Relaxed structures: Ba4PtAg2

One point defect at a time was put into Ba4PtAg2: Ag vacancy; Ba vacancy (next to 3 Ag and 2 Pt); Ag-on-Pt antisite. The perfect cell has 35 atoms. Its lattice was held, and the atoms relaxed.

Ba4PtAg2 (P-1), relaxed in r2SCAN:
{"group": "P-1", "cell": {"a": 4.789, "b": 7.052, "c": 8.815, "alpha": 78.39, "beta": 74.24, "gamma": 90.0}, "sites": [["Ag", "2i", 0.2389, 0.3836, 0.522], ["Ba", "2i", 0.152, 0.8142, 0.6959], ["Ba", "2i", 0.4185, 0.7363, 0.1637], ["Pt", "1a", 0, 0, 0]]}

Ba4PtAg2 (P-1), relaxed in PBEsol:
{"group": "P-1", "cell": {"a": 4.699, "b": 6.834, "c": 8.652, "alpha": 101.58, "beta": 105.76, "gamma": 90.0}, "sites": [["Ag", "2i", 0.2373, 0.3803, 0.4748], ["Ba", "2i", 0.1544, 0.8198, 0.3082], ["Ba", "2i", 0.4195, 0.731, 0.8386], ["Pt", "1a", 0, 0, 0]]}

Ba4PtAg2 (P-1), relaxed in r2SCAN+D3(BJ):
{"group": "P-1", "cell": {"a": 4.764, "b": 6.922, "c": 8.769, "alpha": 101.9, "beta": 105.76, "gamma": 90.0}, "sites": [["Ag", "2i", 0.2383, 0.3796, 0.4764], ["Ba", "2i", 0.1528, 0.8173, 0.3059], ["Ba", "2i", 0.4182, 0.7325, 0.8375], ["Pt", "1a", 0, 0, 0]]}

A neutral Ag vacancy in Ba4PtAg2 (P-1), 35-atom cell, relaxed in r2SCAN:
34
Lattice="-8.4836 7.1832 0.0152 -1.4619 -9.5776 6.8988 7.0217 7.1832 6.8837" pbc="T T T"
Ba -2.839 4.793 1.3
Ba 1.035 2.388 1.828
Ba -7.454 4.782 1.831
Ag -4.974 2.41 2.635
Ag -4.948 0.008 4.231
Ag -4.965 4.702 4.373
Ag -4.971 9.658 4.383
Ba -2.476 -2.402 5.096
Ba -2.447 2.388 5.067
Ba -2.53 7.191 5.091
Ba -7.138 -2.394 5.452
Ba -7.116 2.375 5.617
Ba 1.369 4.81 5.603
Ba 1.392 -0.011 5.666
Pt -1.466 -4.807 6.928
Pt -9.895 -2.395 6.925
Pt -1.463 -0.007 6.908
Pt -1.478 4.804 6.879
Pt -1.459 9.588 6.89
Ba -4.302 -0.003 8.188
Ba 4.179 2.404 8.182
Ba -4.314 4.771 8.191
Ba 4.203 7.187 8.17
Ba -0.476 -2.405 8.737
Ba -0.46 2.403 8.692
Ba -0.456 7.202 8.687
Ag 2.036 -4.805 9.538
Ag 2.029 -0.007 9.525
Ag 2.044 4.801 9.51
Ag 2.068 -2.397 11.137
Ag 2.07 2.394 11.12
Ba 4.549 -0.003 11.98
Ba -3.918 2.399 11.983
Ba -0.071 0.011 12.494

A neutral Ag vacancy in Ba4PtAg2 (P-1), 35-atom cell, relaxed in PBEsol:
34
Lattice="-8.3269 7.0492 0.0013 -1.424 -9.399 6.6837 6.9029 7.0492 6.6825" pbc="T T T"
Ba -2.815 4.717 1.213
Ba 0.986 2.345 1.804
Ba -7.343 4.694 1.795
Ag -4.9 2.368 2.526
Ag -4.83 0.008 4.122
Ag -4.838 4.632 4.237
Ag -4.842 9.461 4.241
Ba -2.388 -2.357 4.892
Ba -2.37 2.347 4.873
Ba -2.44 7.057 4.903
Ba -6.976 -2.35 5.308
Ba 1.402 -0.011 5.527
Ba -6.946 2.337 5.469
Ba 1.381 4.712 5.468
Pt -1.432 -4.715 6.714
Pt -9.708 -2.351 6.694
Pt -1.427 -0.009 6.69
Pt -1.437 4.714 6.669
Pt -1.422 9.409 6.677
Ba -4.239 -0.012 7.883
Ba 4.089 2.357 7.901
Ba -4.247 4.686 7.898
Ba 4.106 7.055 7.884
Ba -0.481 -2.359 8.503
Ba -0.467 2.354 8.462
Ba -0.459 7.068 8.46
Ag 1.991 -4.719 9.219
Ag 1.983 -0.006 9.218
Ag 1.997 4.709 9.2
Ag 2.066 -2.357 10.818
Ag 2.067 2.351 10.813
Ba 4.508 0 11.584
Ba -3.802 2.351 11.568
Ba -0.023 0.006 12.151

A neutral Ba vacancy (next to 3 Ag and 2 Pt) in Ba4PtAg2 (P-1), 35-atom cell, relaxed in r2SCAN:
34
Lattice="-8.4836 7.1832 0.0152 -1.4619 -9.5776 6.8988 7.0217 7.1832 6.8837" pbc="T T T"
Ba -2.781 4.852 1.534
Ba 1.038 2.371 1.84
Ba -7.468 4.847 1.872
Ag -5.007 2.413 2.62
Ag -5.011 7.18 2.835
Ag -5.028 -0.028 4.117
Ag -4.997 4.747 4.355
Ag -5.001 9.611 4.351
Ba -2.528 -2.421 5.116
Ba -2.536 2.284 5.129
Ba -7.071 -2.384 5.605
Ba 1.334 -0.015 5.619
Ba -7.111 2.33 5.606
Ba 1.337 4.789 5.567
Pt -1.454 -9.531 6.884
Pt -1.456 4.633 6.862
Pt -1.382 9.772 6.915
Pt -1.468 -4.791 6.96
Pt -1.499 -0.061 6.965
Ba 4.227 2.35 8.016
Ba -4.284 4.81 8.069
Ba 4.162 7.207 8.153
Ba -4.265 -0.084 8.429
Ba -0.529 7.183 8.493
Ba -0.395 -2.416 8.712
Ba -0.451 2.398 8.692
Ag 2.049 4.774 9.428
Ag 2.076 -4.786 9.541
Ag 2.075 -0.003 9.474
Ag 2.085 2.402 11.047
Ag 2.062 -2.371 11.14
Ba 4.53 0.044 11.974
Ba -3.916 2.466 11.99
Ba -0.066 0.079 12.502

A neutral Ba vacancy (next to 3 Ag and 2 Pt) in Ba4PtAg2 (P-1), 35-atom cell, relaxed in PBEsol:
34
Lattice="-8.3269 7.0492 0.0013 -1.424 -9.399 6.6837 6.9029 7.0492 6.6825" pbc="T T T"
Ba -2.777 4.751 1.381
Ba 0.983 2.332 1.817
Ba -7.363 4.747 1.832
Ag -4.933 2.361 2.517
Ag -4.93 7.045 2.666
Ag -4.9 -0.023 4.052
Ag -4.863 4.673 4.206
Ag -4.864 9.42 4.193
Ba -2.425 -2.371 4.913
Ba -2.436 2.264 4.915
Ba -6.913 -2.345 5.478
Ba 1.347 -0.014 5.485
Ba -6.94 2.311 5.475
Ba 1.379 4.683 5.457
Pt -1.41 4.558 6.641
Pt -1.423 -9.361 6.67
Pt -1.429 -4.694 6.741
Pt -1.453 -0.051 6.741
Pt -1.349 9.57 6.696
Ba 4.139 2.301 7.762
Ba -4.214 4.73 7.788
Ba 4.073 7.063 7.87
Ba -4.223 -0.062 8.046
Ba -0.518 7.044 8.278
Ba -0.455 -2.362 8.523
Ba -0.461 2.358 8.467
Ag 2.005 4.684 9.147
Ag 2.021 -4.692 9.214
Ag 2.016 -0.001 9.176
Ag 2.069 -2.332 10.818
Ag 2.087 2.355 10.769
Ba 4.507 0.034 11.573
Ba -3.798 2.4 11.571
Ba -0.008 0.065 12.164

A neutral Ag-on-Pt antisite in Ba4PtAg2 (P-1), 35-atom cell, relaxed in r2SCAN:
{"group": "P-1", "cell": {"a": 11.116, "b": 11.894, "c": 12.177, "alpha": 102.59, "beta": 93.33, "gamma": 115.2}, "sites": [["Ag", "1a", 0, 0, 0], ["Ag", "2i", 0.0196, 0.8866, 0.4993], ["Ag", "2i", 0.1792, 0.9143, 0.7083], ["Ag", "2i", 0.2185, 0.6865, 0.6955], ["Ag", "2i", 0.3789, 0.7096, 0.9005], ["Ag", "2i", 0.4188, 0.4858, 0.8952], ["Ba", "2i", 0.0878, 0.4005, 0.779], ["Ba", "2i", 0.0973, 0.0068, 0.2664], ["Ba", "2i", 0.1128, 0.3961, 0.4143], ["Ba", "2i", 0.1157, 0.7804, 0.9472], ["Ba", "2i", 0.2923, 0.8087, 0.4571], ["Ba", "2i", 0.3017, 0.2099, 0.98], ["Ba", "2i", 0.3065, 0.5876, 0.1453], ["Ba", "2i", 0.3142, 0.1983, 0.619], ["Ba", "2i", 0.4876, 0.0038, 0.1839], ["Ba", "2i", 0.4915, 0.6097, 0.6537], ["Pt", "2i", 0.2012, 0.7989, 0.2028], ["Pt", "2i", 0.3999, 0.5993, 0.3997]]}

A neutral Ag-on-Pt antisite in Ba4PtAg2 (P-1), 35-atom cell, relaxed in PBEsol:
{"group": "P-1", "cell": {"a": 10.91, "b": 11.621, "c": 11.916, "alpha": 103.12, "beta": 93.43, "gamma": 115.4}, "sites": [["Ag", "1a", 0, 0, 0], ["Ag", "2i", 0.0203, 0.8857, 0.4973], ["Ag", "2i", 0.1779, 0.9149, 0.7106], ["Ag", "2i", 0.2195, 0.6856, 0.6934], ["Ag", "2i", 0.3786, 0.7112, 0.903], ["Ag", "2i", 0.4198, 0.4848, 0.8931], ["Ba", "2i", 0.0884, 0.3986, 0.7759], ["Ba", "2i", 0.101, 0.011, 0.2673], ["Ba", "2i", 0.1116, 0.7768, 0.9457], ["Ba", "2i", 0.1122, 0.3985, 0.4174], ["Ba", "2i", 0.2958, 0.8128, 0.4587], ["Ba", "2i", 0.3012, 0.2075, 0.9772], ["Ba", "2i", 0.3035, 0.5842, 0.1438], ["Ba", "2i", 0.3132, 0.1998, 0.6221], ["Ba", "2i", 0.4882, 0.0015, 0.1804], ["Ba", "2i", 0.4952, 0.6135, 0.6552], ["Pt", "2i", 0.2012, 0.7989, 0.2027], ["Pt", "2i", 0.4002, 0.5997, 0.3998]]}

A neutral Ag-on-Pt antisite in Ba4PtAg2 (P-1), 35-atom cell, relaxed in r2SCAN+D3(BJ):
{"group": "P-1", "cell": {"a": 11.059, "b": 11.777, "c": 12.049, "alpha": 103.32, "beta": 93.28, "gamma": 115.26}, "sites": [["Ag", "1a", 0, 0, 0], ["Ag", "2i", 0.019, 0.8847, 0.4974], ["Ag", "2i", 0.1795, 0.9159, 0.7103], ["Ag", "2i", 0.2182, 0.6846, 0.6935], ["Ag", "2i", 0.3796, 0.7118, 0.9027], ["Ag", "2i", 0.4183, 0.4842, 0.8932], ["Ba", "2i", 0.0878, 0.3991, 0.7771], ["Ba", "2i", 0.0995, 0.0096, 0.2671], ["Ba", "2i", 0.1129, 0.3974, 0.4156], ["Ba", "2i", 0.1129, 0.7782, 0.946], ["Ba", "2i", 0.2947, 0.8114, 0.4584], ["Ba", "2i", 0.3008, 0.2082, 0.9785], ["Ba", "2i", 0.3041, 0.5848, 0.1439], ["Ba", "2i", 0.3142, 0.1993, 0.6207], ["Ba", "2i", 0.4875, 0.0022, 0.182], ["Ba", "2i", 0.4941, 0.6125, 0.655], ["Pt", "2i", 0.2012, 0.7987, 0.2028], ["Pt", "2i", 0.4001, 0.5994, 0.3997]]}
